Relaxed structures: In3Al2P3As2

In In3Al2P3As2, every P atom was replaced by N or Sb. Each began in the structure of In3Al2P3As2, and the atoms and the lattice relaxed within its symmetry.

In3Al2P3As2 (R3m), relaxed in BLYP (VASP):
{"group": "R3m", "cell": {"a": 4.213, "c": 51.778}, "sites": [["Al", "3a", 0, 0, 0.0012], ["Al", "3a", 0, 0, 0.3986], ["As", "3a", 0, 0, 0.0498], ["As", "3a", 0, 0, 0.8483], ["In", "3a", 0, 0, 0.2016], ["In", "3a", 0, 0, 0.6033], ["In", "3a", 0, 0, 0.796], ["P", "3a", 0, 0, 0.2522], ["P", "3a", 0, 0, 0.4449], ["P", "3a", 0, 0, 0.6543]]}

In3Al2P3As2 (R3m), relaxed in r2SCAN-L (VASP):
{"group": "R3m", "cell": {"a": 4.107, "c": 50.502}, "sites": [["Al", "3a", 0, 0, 0.6016], ["Al", "3a", 0, 0, 0.999], ["As", "3a", 0, 0, 0.1518], ["As", "3a", 0, 0, 0.9503], ["In", "3a", 0, 0, 0.2039], ["In", "3a", 0, 0, 0.3966], ["In", "3a", 0, 0, 0.7982], ["P", "3a", 0, 0, 0.3457], ["P", "3a", 0, 0, 0.5551], ["P", "3a", 0, 0, 0.7478]]}

In3Al2P3As2 (R3m), relaxed in r2SCAN+D3(BJ) (our DFT code):
{"group": "R3m", "cell": {"a": 4.09, "c": 50.262}, "sites": [["Al", "3a", 0, 0, 0.001], ["Al", "3a", 0, 0, 0.3985], ["As", "3a", 0, 0, 0.0498], ["As", "3a", 0, 0, 0.8483], ["In", "3a", 0, 0, 0.2016], ["In", "3a", 0, 0, 0.6032], ["In", "3a", 0, 0, 0.7963], ["P", "3a", 0, 0, 0.2521], ["P", "3a", 0, 0, 0.4452], ["P", "3a", 0, 0, 0.6541]]}

In3Al2P3As2 (R3m), relaxed in HISS (our DFT code):
{"group": "R3m", "cell": {"a": 4.086, "c": 50.147}, "sites": [["Al", "3a", 0, 0, 0.0009], ["Al", "3a", 0, 0, 0.3987], ["As", "3a", 0, 0, 0.0498], ["As", "3a", 0, 0, 0.8484], ["In", "3a", 0, 0, 0.2016], ["In", "3a", 0, 0, 0.603], ["In", "3a", 0, 0, 0.7964], ["P", "3a", 0, 0, 0.252], ["P", "3a", 0, 0, 0.4456], ["P", "3a", 0, 0, 0.6538]]}

In3Al2N3As2 (R3m), relaxed in PBEsol (our DFT code):
{"group": "R3m", "cell": {"a": 3.637, "c": 46.68}, "sites": [["Al", "3a", 0, 0, 0.0055], ["Al", "3a", 0, 0, 0.5969], ["As", "3a", 0, 0, 0.1526], ["As", "3a", 0, 0, 0.9531], ["In", "3a", 0, 0, 0.2091], ["In", "3a", 0, 0, 0.3955], ["In", "3a", 0, 0, 0.789], ["N", "3a", 0, 0, 0.3485], ["N", "3a", 0, 0, 0.5565], ["N", "3a", 0, 0, 0.7434]]}

In3Al2N3As2 (R3m), relaxed in BLYP (VASP):
{"group": "R3m", "cell": {"a": 3.758, "c": 47.599}, "sites": [["Al", "3a", 0, 0, 0.4024], ["Al", "3a", 0, 0, 0.9956], ["As", "3a", 0, 0, 0.0477], ["As", "3a", 0, 0, 0.8477], ["In", "3a", 0, 0, 0.2106], ["In", "3a", 0, 0, 0.6048], ["In", "3a", 0, 0, 0.7904], ["N", "3a", 0, 0, 0.2565], ["N", "3a", 0, 0, 0.4425], ["N", "3a", 0, 0, 0.6518]]}

In3Al2N3As2 (R3m), relaxed in r2SCAN-L (VASP):
{"group": "R3m", "cell": {"a": 3.669, "c": 46.623}, "sites": [["Al", "3a", 0, 0, 0.0047], ["Al", "3a", 0, 0, 0.5975], ["As", "3a", 0, 0, 0.1526], ["As", "3a", 0, 0, 0.9526], ["In", "3a", 0, 0, 0.2095], ["In", "3a", 0, 0, 0.3952], ["In", "3a", 0, 0, 0.7893], ["N", "3a", 0, 0, 0.3481], ["N", "3a", 0, 0, 0.5571], ["N", "3a", 0, 0, 0.7432]]}

In3Al2N3As2 (R3m), relaxed in r2SCAN+D3(BJ) (our DFT code):
{"group": "R3m", "cell": {"a": 3.644, "c": 46.357}, "sites": [["Al", "3a", 0, 0, 0.4027], ["Al", "3a", 0, 0, 0.9952], ["As", "3a", 0, 0, 0.0474], ["As", "3a", 0, 0, 0.8474], ["In", "3a", 0, 0, 0.2106], ["In", "3a", 0, 0, 0.6046], ["In", "3a", 0, 0, 0.7907], ["N", "3a", 0, 0, 0.2566], ["N", "3a", 0, 0, 0.4433], ["N", "3a", 0, 0, 0.6516]]}

In3Al2N3As2 (R3m), relaxed in HSE06 (our DFT code):
{"group": "R3m", "cell": {"a": 3.652, "c": 46.443}, "sites": [["Al", "3a", 0, 0, 0.4029], ["Al", "3a", 0, 0, 0.9951], ["As", "3a", 0, 0, 0.0475], ["As", "3a", 0, 0, 0.8475], ["In", "3a", 0, 0, 0.2106], ["In", "3a", 0, 0, 0.6044], ["In", "3a", 0, 0, 0.7907], ["N", "3a", 0, 0, 0.2565], ["N", "3a", 0, 0, 0.4435], ["N", "3a", 0, 0, 0.6513]]}

In3Al2N3As2 (R3m), relaxed in HISS (our DFT code):
{"group": "R3m", "cell": {"a": 3.632, "c": 46.119}, "sites": [["Al", "3a", 0, 0, 0.403], ["Al", "3a", 0, 0, 0.9951], ["As", "3a", 0, 0, 0.0475], ["As", "3a", 0, 0, 0.8476], ["In", "3a", 0, 0, 0.2104], ["In", "3a", 0, 0, 0.6042], ["In", "3a", 0, 0, 0.7909], ["N", "3a", 0, 0, 0.2563], ["N", "3a", 0, 0, 0.4437], ["N", "3a", 0, 0, 0.6511]]}

In3Al2Sb3As2 (R3m), relaxed in r2SCAN (our DFT code):
{"group": "R3m", "cell": {"a": 4.395, "c": 54.018}, "sites": [["Al", "3a", 0, 0, 0.0049], ["Al", "3a", 0, 0, 0.3966], ["As", "3a", 0, 0, 0.0507], ["As", "3a", 0, 0, 0.8481], ["In", "3a", 0, 0, 0.1971], ["In", "3a", 0, 0, 0.603], ["In", "3a", 0, 0, 0.7993], ["Sb", "3a", 0, 0, 0.2494], ["Sb", "3a", 0, 0, 0.4458], ["Sb", "3a", 0, 0, 0.6553]]}

In3Al2Sb3As2 (R3m), relaxed in PBEsol (our DFT code):
{"group": "R3m", "cell": {"a": 4.378, "c": 53.77}, "sites": [["Al", "3a", 0, 0, 0.6036], ["Al", "3a", 0, 0, 0.9951], ["As", "3a", 0, 0, 0.1519], ["As", "3a", 0, 0, 0.9492], ["In", "3a", 0, 0, 0.2007], ["In", "3a", 0, 0, 0.3969], ["In", "3a", 0, 0, 0.803], ["Sb", "3a", 0, 0, 0.3447], ["Sb", "3a", 0, 0, 0.5542], ["Sb", "3a", 0, 0, 0.7506]]}

In3Al2Sb3As2 (R3m), relaxed in r2SCAN+D3(BJ) (our DFT code):
{"group": "R3m", "cell": {"a": 4.373, "c": 53.769}, "sites": [["Al", "3a", 0, 0, 0.0049], ["Al", "3a", 0, 0, 0.3965], ["As", "3a", 0, 0, 0.0507], ["As", "3a", 0, 0, 0.8481], ["In", "3a", 0, 0, 0.1971], ["In", "3a", 0, 0, 0.6031], ["In", "3a", 0, 0, 0.7993], ["Sb", "3a", 0, 0, 0.2494], ["Sb", "3a", 0, 0, 0.4457], ["Sb", "3a", 0, 0, 0.6553]]}

In3Al2Sb3As2 (R3m), relaxed in HSE06 (our DFT code):
{"group": "R3m", "cell": {"a": 4.392, "c": 53.95}, "sites": [["Al", "3a", 0, 0, 0.6034], ["Al", "3a", 0, 0, 0.9952], ["As", "3a", 0, 0, 0.1519], ["As", "3a", 0, 0, 0.9494], ["In", "3a", 0, 0, 0.2008], ["In", "3a", 0, 0, 0.397], ["In", "3a", 0, 0, 0.8029], ["Sb", "3a", 0, 0, 0.3448], ["Sb", "3a", 0, 0, 0.5542], ["Sb", "3a", 0, 0, 0.7505]]}
